Relaxed structures: La2RuCuSb4

Biaxial strain was applied to La2RuCuSb4 in the (100) plane. Positive strain is tensile. The atoms and the rest of the lattice relaxed, so that the only stress is the imposed one.

La2RuCuSb4 (P-4m2), -1% biaxial strain in the (100) plane, spin-polarized, relaxed in PBE (VASP):
{"group": "Pmm2", "cell": {"a": 4.418, "b": 4.508, "c": 10.136}, "sites": [["Cu", "1a", 0, 0, 0.4987], ["La", "1b", 0, 0.5, 0.7471], ["La", "1c", 0.5, 0, 0.2528], ["Ru", "1d", 0.5, 0.5, 0.502], ["Sb", "1a", 0, 0, 0.9993], ["Sb", "1b", 0, 0.5, 0.3578], ["Sb", "1c", 0.5, 0, 0.6415], ["Sb", "1d", 0.5, 0.5, 0.0009]]}

La2RuCuSb4 (P-4m2), -0.5% biaxial strain in the (100) plane, spin-polarized, relaxed in PBE (VASP):
{"group": "Pmm2", "cell": {"a": 4.44, "b": 4.485, "c": 10.187}, "sites": [["Cu", "1a", 0, 0, 0.4993], ["La", "1b", 0, 0.5, 0.7474], ["La", "1c", 0.5, 0, 0.2525], ["Ru", "1d", 0.5, 0.5, 0.501], ["Sb", "1a", 0, 0, 0.9996], ["Sb", "1b", 0, 0.5, 0.3585], ["Sb", "1c", 0.5, 0, 0.6411], ["Sb", "1d", 0.5, 0.5, 0.0004]]}

La2RuCuSb4 (P-4m2), +0.5% biaxial strain in the (100) plane, spin-polarized, relaxed in PBE (VASP):
{"group": "Pmm2", "cell": {"a": 4.441, "b": 4.485, "c": 10.29}, "sites": [["Cu", "1a", 0, 0, 0.4993], ["La", "1b", 0, 0.5, 0.7481], ["La", "1c", 0.5, 0, 0.2519], ["Ru", "1d", 0.5, 0.5, 0.501], ["Sb", "1a", 0, 0, 0.9997], ["Sb", "1b", 0, 0.5, 0.3597], ["Sb", "1c", 0.5, 0, 0.64], ["Sb", "1d", 0.5, 0.5, 0.0004]]}

La2RuCuSb4 (P-4m2), +1% biaxial strain in the (100) plane, spin-polarized, relaxed in PBE (VASP):
{"group": "Pmm2", "cell": {"a": 4.419, "b": 4.507, "c": 10.341}, "sites": [["Cu", "1a", 0, 0, 0.4985], ["La", "1b", 0, 0.5, 0.7485], ["La", "1c", 0.5, 0, 0.2515], ["Ru", "1d", 0.5, 0.5, 0.502], ["Sb", "1a", 0, 0, 0.9994], ["Sb", "1b", 0, 0.5, 0.36], ["Sb", "1c", 0.5, 0, 0.6393], ["Sb", "1d", 0.5, 0.5, 0.0008]]}

La2RuCuSb4 (P-4m2), +1% biaxial strain in the (100) plane, other dimensions held, spin-polarized, relaxed in PBE (VASP):
{"group": "Pmm2", "cell": {"a": 4.463, "b": 4.507, "c": 10.341}, "sites": [["Cu", "1a", 0, 0, 0.4992], ["La", "1b", 0, 0.5, 0.7478], ["La", "1c", 0.5, 0, 0.2522], ["Ru", "1d", 0.5, 0.5, 0.501], ["Sb", "1a", 0, 0, 0.9997], ["Sb", "1b", 0, 0.5, 0.3612], ["Sb", "1c", 0.5, 0, 0.6385], ["Sb", "1d", 0.5, 0.5, 0.0004]]}
